Crystal record: ZrTiTe6 (Pm)

ZrTiTe6 was modelled from ZrTe3 (P21/m) by replacing 50% of the Zr by Ti in an ordered pattern.

Structure relaxed by r2SCAN+D3(BJ) in our DFT code. Also run on that structure: the hybrid HISS (our DFT code). Relaxed separately: the hybrid HSE06+D3(BJ) (our DFT code) and rVV10 (our DFT code).

Computing times, on virtual CPUs of a shared AMD EPYC server
Method | k-points | One run
r2SCAN+D3(BJ) (our DFT code) | 6×9×4 | 2.5 min on 1 CPU
r2SCAN+D3(BJ) (VASP) | 6×9×4 | not given
rVV10 (our DFT code) | 6×9×4 | 1.7 min on 1 CPU
r2SCAN (our DFT code) | 6×9×4 | 97 s on 1 CPU
HISS (our DFT code) | 5×7×3 | 1.9 min on 4 CPUs
HSE06+D3(BJ) (our DFT code) | 5×7×3 | 76 s on 4 CPUs
One run is the wall time to compute the 8-atom cell from scratch, at fixed geometry with those k-points, plus any analysis of its bands, orbitals and charges, which differs between methods.

HSE06+D3(BJ) (our DFT code): In tests on layered crystals, this functional made a layer's own lattice about 1% too small, and put the layers about 3% too close. HSE06+D3(BJ) tends to make a metal's bands too wide and its moments too large, so a GGA is often nearer to measurement. HISS tends to make a metal's bands too wide and its moments too large, so a GGA is often nearer to measurement. HISS is a doubly range-separated hybrid on PBE, with exact exchange only at middle range. The density of states is a broadened average over interpolated bands, and can be 20% or more from the value at the Fermi level itself.

The crystal is monoclinic (Pm). Its primitive cell in POSCAR format:
ZrTiTe6
1.0
5.8988 0 0.0007
0 3.8371 0
-1.3951 0 10.0003
Ti Zr Te
1 1 6
Direct
0.213 0.75 0.3341
0.7889 0.25 0.6673
0.0768 0.75 0.8314
0.9408 0.25 0.177
0.5861 0.75 0.8375
0.3992 0.25 0.1677
0.7333 0.75 0.4418
0.2619 0.25 0.5431

Property | Method and value
Formation energy (eV/atom) | r2SCAN+D3(BJ) gives −0.707, HSE06+D3(BJ) gives −0.736, rVV10 gives −0.544
Volume per atom (Å³) | r2SCAN+D3(BJ) gives 28.29, HSE06+D3(BJ) gives 25.85, rVV10 gives 29.49
Bulk modulus (GPa) | rVV10 gives 35
Density of states within 0.4 eV of E_F (states/eV per atom) | r2SCAN+D3(BJ) gives 0.28, HSE06+D3(BJ) gives 0.22, rVV10 gives 0.37, HISS gives 0.19
Shear modulus (GPa) | rVV10 gives 15

It has no band gap in r2SCAN+D3(BJ), and the states at the Fermi level are mainly Te p. It has none in HISS or HSE06+D3(BJ) either.

At 0 K, r2SCAN+D3(BJ) finds no imaginary vibration at the zone centre. Its r2SCAN+D3(BJ) energy of mixing from ZrTe3 and TiTe3 in the P21/m structure is +5 meV/atom.